Relaxed structures: Cd6S5Se

In Cd6S5Se, one S atom in 10 (site 5 of 5) was replaced by P or Te. All runs used one cell of 24 atoms, in which the atoms and the lattice relaxed.

Cd6S5Se (P1), relaxed in r2SCAN (VASP):
24
Lattice="-0.0017 -4.1957 6.8243 0.0013 -4.1957 -6.8243 10.9037 2.0983 -0.0024" pbc="T T T"
S 2.457 -4.196 -5.987
Cd 2.432 -4.196 -3.43
Cd 6.042 -2.097 -3.43
Cd 9.697 -4.195 -3.31
S 1.242 -6.293 -2.58
S 4.848 -4.195 -2.585
S 1.242 -2.098 -2.58
S 8.447 -2.098 -2.57
Cd 1.297 -6.293 -0.027
Cd 8.395 -6.293 -0.024
Cd 4.848 -4.195 -0.028
Cd 1.297 -2.098 -0.027
Cd 8.395 -2.098 -0.024
Cd 4.848 0 -0.028
S 6.008 -6.293 0.837
S 2.456 -4.196 0.837
S 6.008 -2.098 0.837
Se 9.711 -4.196 0.86
Se 9.712 0 0.86
Cd 2.431 -4.196 3.394
Cd 6.041 -2.097 3.394
Cd 9.696 -4.195 3.514
S 4.846 -4.195 4.239
S 8.445 -2.098 4.254

Cd6S5Se (P1), relaxed in PBEsol (VASP):
24
Lattice="-0.0019 -4.158 6.7702 0.0012 -4.158 -6.7702 10.8083 2.0798 -0.0025" pbc="T T T"
S 2.437 -4.158 -5.938
Cd 2.41 -4.156 -3.404
Cd 5.988 -2.077 -3.403
Cd 9.61 -4.158 -3.284
S 1.23 -6.235 -2.56
S 4.803 -4.156 -2.564
S 1.23 -2.077 -2.56
S 8.371 -2.079 -2.549
Cd 1.29 -6.237 -0.03
Cd 8.32 -6.238 -0.026
Cd 4.806 -4.158 -0.029
Cd 1.29 -2.079 -0.03
Cd 8.32 -2.08 -0.026
Cd 4.807 0 -0.029
S 5.955 -6.237 0.832
S 2.436 -4.158 0.832
S 5.956 -2.079 0.832
Se 9.629 -4.159 0.855
Se 9.63 -0.001 0.855
Cd 2.408 -4.156 3.366
Cd 5.986 -2.077 3.367
Cd 9.609 -4.158 3.487
S 4.802 -4.156 4.206
S 8.369 -2.079 4.221

Cd6S5Se (P1), relaxed in LDA (CP2K):
24
Lattice="-0.0016 -4.1305 6.7443 0.0009 -4.1305 -6.7443 10.7324 2.0661 -0.002" pbc="T T T"
S 2.416 -4.13 -5.914
Cd 2.393 -4.13 -3.394
Cd 5.948 -2.065 -3.393
Cd 9.543 -4.13 -3.28
S 4.771 -4.13 -2.551
S 1.221 -6.195 -2.547
S 1.221 -2.065 -2.547
S 8.315 -2.064 -2.534
Cd 1.271 -6.195 -0.031
Cd 8.268 -6.195 -0.024
Cd 4.772 -4.13 -0.03
Cd 1.272 -2.065 -0.031
Cd 8.268 -2.065 -0.024
Cd 4.772 0 -0.03
S 5.916 -6.196 0.831
S 2.415 -4.13 0.83
S 5.916 -2.065 0.831
Se 9.559 -4.13 0.856
Se 9.56 0 0.856
Cd 2.392 -4.13 3.35
Cd 5.947 -2.065 3.352
Cd 9.542 -4.13 3.464
S 4.77 -4.13 4.193
S 8.314 -2.064 4.21

P substituting for S (site 5 of 5) in Cd6S5Se (P1), 1 in 10, spin-polarized, relaxed in r2SCAN (VASP):
24
Lattice="0.0066 -4.1757 6.8132 -0.01 -4.1754 -6.813 10.9895 2.092 0.0132" pbc="T T T"
S 2.47 -4.175 -5.965
Cd 2.456 -4.135 -3.392
Cd 6.071 -2.09 -3.412
Cd 9.778 -4.172 -3.262
S 1.251 -6.262 -2.576
S 4.884 -4.19 -2.578
P 1.215 -2.084 -2.577
S 8.478 -2.086 -2.573
Cd 1.29 -6.261 -0.02
Cd 8.452 -6.269 -0.021
Cd 4.878 -4.181 -0.023
Cd 1.305 -2.088 -0.03
Cd 8.455 -2.075 -0.031
Cd 4.874 0.009 -0.028
S 6.061 -6.264 0.842
S 2.482 -4.174 0.85
S 6.06 -2.084 0.821
Se 9.776 -4.171 0.86
Se 9.794 0.001 0.886
Cd 2.474 -4.215 3.424
Cd 6.113 -2.08 3.372
Cd 9.809 -4.177 3.544
S 4.902 -4.154 4.231
S 8.5 -2.084 4.248

P substituting for S (site 5 of 5) in Cd6S5Se (P1), 1 in 10, spin-polarized, relaxed in PBEsol (VASP) (doubtful):
24
Lattice="-0.0025 -4.1217 6.7872 -0.0069 -4.1261 -6.79 10.8701 2.0741 0.0042" pbc="T T T"
S 2.453 -4.133 -5.94
Cd 2.413 -4.078 -3.401
Cd 6 -2.058 -3.411
Cd 9.668 -4.114 -3.247
S 1.237 -6.185 -2.558
S 4.817 -4.13 -2.57
P 1.197 -2.059 -2.558
S 8.382 -2.048 -2.563
Cd 1.291 -2.061 -0.067
Cd 1.289 -6.182 -0.02
Cd 8.359 -6.198 -0.033
Cd 4.82 -4.123 -0.034
Cd 8.367 -2.03 -0.041
Cd 4.819 0.013 -0.039
S 5.994 -6.183 0.838
Se 9.671 -4.115 0.84
S 5.997 -2.053 0.819
S 2.459 -4.115 0.851
Se 9.699 0.006 0.903
Cd 6.035 -2.045 3.35
Cd 2.425 -4.172 3.394
Cd 9.696 -4.119 3.498
S 4.831 -4.095 4.214
S 8.398 -2.056 4.233

P substituting for S (site 5 of 5) in Cd6S5Se (P1), 1 in 10, spin-polarized, relaxed in LDA (CP2K) (doubtful):
24
Lattice="-0.002 -4.0972 6.7725 -0.0019 -4.0985 -6.7733 10.7645 2.0539 0.0002" pbc="T T T"
S 2.429 -4.106 -5.922
Cd 2.39 -4.048 -3.401
Cd 5.95 -2.049 -3.408
Cd 9.577 -4.092 -3.254
S 1.233 -6.146 -2.551
S 4.777 -4.107 -2.56
S 8.314 -2.037 -2.551
P 1.192 -2.048 -2.539
Cd 1.269 -2.049 -0.069
Cd 8.29 -6.166 -0.034
Cd 1.278 -6.144 -0.027
Cd 4.775 -4.1 -0.038
Cd 8.296 -2.024 -0.041
Cd 4.771 0.008 -0.042
S 5.941 -6.147 0.84
Se 9.579 -4.095 0.838
S 5.942 -2.044 0.823
S 2.432 -4.09 0.852
Se 9.603 0.002 0.907
Cd 5.975 -2.04 3.34
Cd 2.395 -4.148 3.376
Cd 9.608 -4.097 3.466
S 4.785 -4.078 4.209
S 8.323 -2.053 4.228

Te substituting for S (site 5 of 5) in Cd6S5Se (P1), 1 in 10, relaxed in r2SCAN (VASP):
24
Lattice="0.0029 -4.2326 6.8906 -0.0017 -4.2329 -6.8908 11.0028 2.1149 0.0037" pbc="T T T"
S 2.522 -4.229 -6.036
Cd 2.553 -4.354 -3.486
Cd 6.055 -2.137 -3.492
Cd 9.791 -4.228 -3.267
S 1.262 -6.352 -2.561
S 4.938 -4.259 -2.601
Te 1.188 -2.115 -2.591
S 8.457 -2.136 -2.604
Cd 8.466 -2.077 -0.054
Cd 4.908 -0.003 -0.055
Cd 8.46 -6.388 -0.034
Cd 1.332 -6.347 0.023
Cd 4.917 -4.23 -0.036
Cd 1.282 -2.12 0.186
S 6.06 -6.354 0.835
Se 9.767 -4.231 0.764
S 6.069 -2.111 0.828
S 2.527 -4.237 0.863
Se 9.753 -0.003 0.961
Cd 9.553 -4.243 3.407
Cd 2.575 -4.113 3.414
Cd 6.134 -2.093 3.392
S 4.975 -4.207 4.271
S 8.503 -2.104 4.305

Te substituting for S (site 5 of 5) in Cd6S5Se (P1), 1 in 10, relaxed in PBEsol (VASP):
24
Lattice="0.0022 -4.1945 6.8346 -0.0018 -4.1946 -6.8347 10.906 2.0968 0.0032" pbc="T T T"
S 2.502 -4.191 -5.987
Cd 2.529 -4.317 -3.46
Cd 6 -2.118 -3.467
Cd 9.704 -4.188 -3.244
S 4.891 -4.219 -2.58
Te 1.176 -2.095 -2.573
S 8.38 -2.117 -2.583
S 1.247 -6.293 -2.536
Cd 8.39 -2.06 -0.055
Cd 4.866 -0.003 -0.056
Cd 1.322 -6.289 0.024
Cd 8.385 -6.329 -0.034
Cd 4.873 -4.19 -0.037
Cd 1.277 -2.101 0.178
S 6.006 -6.297 0.827
Se 9.684 -4.193 0.763
S 6.016 -2.092 0.822
S 2.506 -4.199 0.858
Se 9.672 -0.003 0.951
Cd 9.466 -4.204 3.384
Cd 2.552 -4.072 3.387
Cd 6.077 -2.074 3.364
S 4.93 -4.17 4.237
S 8.426 -2.082 4.271

Te substituting for S (site 5 of 5) in Cd6S5Se (P1), 1 in 10, relaxed in LDA (CP2K):
24
Lattice="0.0022 -4.1658 6.8058 -0.0019 -4.1658 -6.8058 10.8284 2.0826 0.0033" pbc="T T T"
S 2.48 -4.163 -5.958
Cd 5.958 -2.104 -3.454
Cd 2.509 -4.285 -3.445
Cd 9.636 -4.16 -3.242
S 4.856 -4.19 -2.565
Te 1.167 -2.081 -2.559
S 8.323 -2.102 -2.57
S 1.237 -6.25 -2.522
Cd 8.336 -2.045 -0.055
Cd 4.83 -0.004 -0.057
Cd 8.331 -6.286 -0.033
Cd 1.305 -6.246 0.023
Cd 4.838 -4.161 -0.037
Cd 1.261 -2.086 0.174
S 5.965 -6.254 0.825
Se 9.612 -4.163 0.762
S 5.976 -2.077 0.822
S 2.485 -4.169 0.857
Se 9.602 -0.003 0.948
Cd 6.037 -2.059 3.35
Cd 9.401 -4.176 3.361
Cd 2.532 -4.046 3.371
S 4.895 -4.141 4.221
S 8.372 -2.069 4.256
